Relaxed structures: SnSi4C5

In SnSi4C5, every Sn atom was replaced by Ge, Zr, Hf or Pb. Each began in the structure of SnSi4C5, and the atoms and the lattice relaxed within its symmetry.

SnSi4C5 (I-4), relaxed in PBE (CP2K):
{"group": "I-4", "cell": {"a": 7.127, "c": 4.523}, "sites": [["C", "2a", 0, 0, 0], ["C", "8g", 0.1119, 0.7188, 0.5316], ["Si", "8g", 0.0986, 0.1947, 0.747], ["Sn", "2c", 0, 0.5, 0.25]]}

GeSi4C5 (I-4), relaxed in PBE (CP2K):
{"group": "I-4", "cell": {"a": 6.994, "c": 4.425}, "sites": [["C", "2a", 0, 0, 0], ["C", "8g", 0.1046, 0.7072, 0.5119], ["Ge", "2c", 0, 0.5, 0.25], ["Si", "8g", 0.0994, 0.198, 0.7491]]}

ZrSi4C5 (I-4), relaxed in PBE (CP2K):
{"group": "I-4", "cell": {"a": 7.112, "c": 4.564}, "sites": [["C", "2a", 0, 0, 0], ["C", "8g", 0.1123, 0.7191, 0.5337], ["Si", "8g", 0.0991, 0.1948, 0.7468], ["Zr", "2c", 0, 0.5, 0.25]]}

PbSi4C5 (I-4), relaxed in PBE (CP2K):
{"group": "I-4", "cell": {"a": 7.186, "c": 4.571}, "sites": [["C", "2a", 0, 0, 0], ["C", "8g", 0.1157, 0.7251, 0.542], ["Pb", "2c", 0, 0.5, 0.25], ["Si", "8g", 0.0984, 0.1933, 0.7461]]}

GeSi4C5 (I-4), held on the lattice of SnSi4C5, relaxed in PBE (CP2K):
{"group": "I-4", "cell": {"a": 7.127, "c": 4.524}, "sites": [["C", "2a", 0, 0, 0], ["C", "8g", 0.1047, 0.7075, 0.5121], ["Ge", "2c", 0, 0.5, 0.25], ["Si", "8g", 0.0993, 0.1981, 0.7489]]}
